Crystal record: Al3Sb2As (Cmcm)

Al3Sb2As was built from AlAs (P63/mmc) by replacing 66.7% of the As by Sb in an ordered pattern.

VASP relaxed the cell in r2SCAN, with PBE PAW potentials (Al, As, Sb), a 450 eV cutoff, Gaussian smearing of 0.1 eV. That geometry also served for the hybrid HSE06 (VASP). A copy was also relaxed with PBEsol (VASP) and the machine-learned potential MACE-MPA-0.

Computing times, on virtual CPUs of a shared Intel Xeon server
Method | k-points | One run
r2SCAN (VASP) | 6×6×6 | 4.8 min on 2 CPUs
PBEsol (VASP) | 6×6×6 | 2.9 min on 1 CPU
rSCAN (VASP) | 6×6×6 | 3.1 min on 2 CPUs
OFR2 (VASP) | 6×6×6 | 2.3 min on 2 CPUs
HSE06 (VASP) | 6×6×6 | 14 min on 16 CPUs
MACE-MPA-0 | n/a | under 1 s on 1 CPU
One run is the wall time to compute the 12-atom cell from scratch, at fixed geometry with those k-points, plus any analysis of its bands, orbitals and charges, which differs between methods. HSE06 (VASP) takes its exact exchange from every second k-point along each axis.

r2SCAN: This metal's shear constants change too much with the k-mesh or smearing to give. HSE06 tends to make a metal's bands too wide and its moments too large, so a GGA is often nearer to measurement. The density of states is a broadened average over interpolated bands, and can be 20% or more from the value at the Fermi level itself.

{"space_group": "Cmcm (No. 63)", "abc_angstrom": [12.114, 6.936, 6.183], "angles": [90, 90, 90], "sites": [["Al", "8e", 0.3564, 0, 0], ["Al", "4a", 0, 0, 0], ["Sb", "8g", 0.3297, 0.3359, 0.25], ["As", "4c", 0, 0.3308, 0.25]]}

At 0 K, PBEsol finds no imaginary vibration at the zone centre. Its r2SCAN energy of mixing from AlAs and AlSb in the P63/mmc structure is +16 meV/atom.

Property | Method and value
Formation energy (eV/atom) | r2SCAN gives −0.076, PBEsol gives −0.071, MACE-MPA-0 gives −0.048
Volume per atom (Å³) | r2SCAN gives 21.65, PBEsol gives 21.44, MACE-MPA-0 gives 21.72
Bulk modulus (GPa) | r2SCAN gives 71, PBEsol gives 71, MACE-MPA-0 gives 57
Density of states within 0.4 eV of E_F (states/eV per atom) | r2SCAN gives 0.28, HSE06 gives 0.24, PBEsol gives 0.33
Shear modulus (GPa) | PBEsol gives 22, MACE-MPA-0 gives 20
Debye temperature from elasticity (K) | PBEsol gives 251, MACE-MPA-0 gives 237

It has no band gap in r2SCAN. It has none in HSE06 either.